Relaxed structures: Sn2GeSi

One point defect at a time was put into Sn2GeSi: Ge-on-Si antisite; Si-on-Sn antisite (next to 1 Si and 3 Sn). The perfect cell has 32 atoms. Its lattice was held, and the atoms relaxed.

Sn2GeSi (P63mc), relaxed in r2SCAN:
{"group": "P6_3mc", "cell": {"a": 4.257, "c": 14.275}, "sites": [["Ge", "2a", 0, 0, 0.1016], ["Si", "2b", "1/3", "2/3", 0.6497], ["Sn", "2a", 0, 0, 0.4165], ["Sn", "2b", "1/3", "2/3", 0.8322]]}

Sn2GeSi (P63mc), relaxed in PBEsol:
{"group": "P6_3mc", "cell": {"a": 4.225, "c": 14.289}, "sites": [["Ge", "2a", 0, 0, 0.3975], ["Si", "2b", "1/3", "2/3", 0.3511], ["Sn", "2a", 0, 0, 0.0821], ["Sn", "2b", "1/3", "2/3", 0.1693]]}

A neutral Ge-on-Si antisite in Sn2GeSi (P63mc), 32-atom cell, relaxed in r2SCAN:
{"group": "P3m1", "cell": {"a": 8.514, "c": 14.275}, "sites": [["Ge", "1a", 0, 0, 0.3506], ["Ge", "1b", "1/3", "2/3", 0.3982], ["Ge", "1b", "1/3", "2/3", 0.8986], ["Ge", "3d", 0.3337, 0.1668, 0.898], ["Ge", "3d", 0.3393, 0.1696, 0.3992], ["Si", "1c", "2/3", "1/3", 0.8505], ["Si", "3d", 0.1667, 0.3334, 0.8503], ["Si", "3d", 0.5008, 0.0015, 0.3505], ["Sn", "1a", 0, 0, 0.165], ["Sn", "1b", "1/3", "2/3", 0.084], ["Sn", "1b", "1/3", "2/3", 0.5832], ["Sn", "1c", "2/3", "1/3", 0.6688], ["Sn", "3d", 0.1668, 0.3335, 0.6676], ["Sn", "3d", 0.3343, 0.1672, 0.5839], ["Sn", "3d", 0.3344, 0.1672, 0.0828], ["Sn", "3d", 0.5003, 0.0005, 0.168]]}

A neutral Ge-on-Si antisite in Sn2GeSi (P63mc), 32-atom cell, relaxed in PBEsol:
{"group": "P3m1", "cell": {"a": 8.45, "c": 14.289}, "sites": [["Ge", "1a", 0, 0, 0.3521], ["Ge", "1b", "1/3", "2/3", 0.397], ["Ge", "1b", "1/3", "2/3", 0.8979], ["Ge", "3d", 0.3336, 0.1668, 0.8971], ["Ge", "3d", 0.3399, 0.17, 0.3986], ["Si", "1c", "2/3", "1/3", 0.8518], ["Si", "3d", 0.1668, 0.3337, 0.8509], ["Si", "3d", 0.5007, 0.0014, 0.3509], ["Sn", "1a", 0, 0, 0.1671], ["Sn", "1b", "1/3", "2/3", 0.0827], ["Sn", "1b", "1/3", "2/3", 0.5816], ["Sn", "1c", "2/3", "1/3", 0.6709], ["Sn", "3d", 0.1669, 0.3337, 0.669], ["Sn", "3d", 0.3338, 0.1669, 0.0813], ["Sn", "3d", 0.3348, 0.1674, 0.5828], ["Sn", "3d", 0.5004, 0.0009, 0.1692]]}

A neutral Si-on-Sn antisite (next to 1 Si and 3 Sn) in Sn2GeSi (P63mc), 32-atom cell, relaxed in r2SCAN:
{"group": "P3m1", "cell": {"a": 8.514, "c": 14.275}, "sites": [["Ge", "1c", "2/3", "1/3", 0.3979], ["Ge", "1c", "2/3", "1/3", 0.8989], ["Ge", "3d", 0.165, 0.33, 0.4026], ["Ge", "3d", 0.1658, 0.3317, 0.8946], ["Si", "1a", 0, 0, 0.6661], ["Si", "1a", 0, 0, 0.8368], ["Si", "1b", "1/3", "2/3", 0.3545], ["Si", "3d", 0.3319, 0.1659, 0.351], ["Si", "3d", 0.5004, 0.0009, 0.8492], ["Sn", "1b", "1/3", "2/3", 0.1685], ["Sn", "1c", "2/3", "1/3", 0.0845], ["Sn", "1c", "2/3", "1/3", 0.5828], ["Sn", "3d", 0.1583, 0.3167, 0.5899], ["Sn", "3d", 0.1664, 0.3328, 0.0813], ["Sn", "3d", 0.3316, 0.1658, 0.168], ["Sn", "3d", 0.5002, 0.0004, 0.6667]]}

A neutral Si-on-Sn antisite (next to 1 Si and 3 Sn) in Sn2GeSi (P63mc), 32-atom cell, relaxed in PBEsol:
{"group": "P3m1", "cell": {"a": 8.45, "c": 14.289}, "sites": [["Ge", "1c", "2/3", "1/3", 0.397], ["Ge", "1c", "2/3", "1/3", 0.8981], ["Ge", "3d", 0.1652, 0.3303, 0.4024], ["Ge", "3d", 0.1655, 0.3311, 0.8933], ["Si", "1a", 0, 0, 0.667], ["Si", "1a", 0, 0, 0.8367], ["Si", "1b", "1/3", "2/3", 0.3555], ["Si", "3d", 0.3316, 0.1658, 0.352], ["Si", "3d", 0.5004, 0.0009, 0.8497], ["Sn", "1b", "1/3", "2/3", 0.1703], ["Sn", "1c", "2/3", "1/3", 0.0832], ["Sn", "1c", "2/3", "1/3", 0.5813], ["Sn", "3d", 0.1581, 0.3162, 0.589], ["Sn", "3d", 0.1664, 0.3329, 0.0795], ["Sn", "3d", 0.331, 0.1655, 0.1698], ["Sn", "3d", 0.5001, 0.0002, 0.668]]}
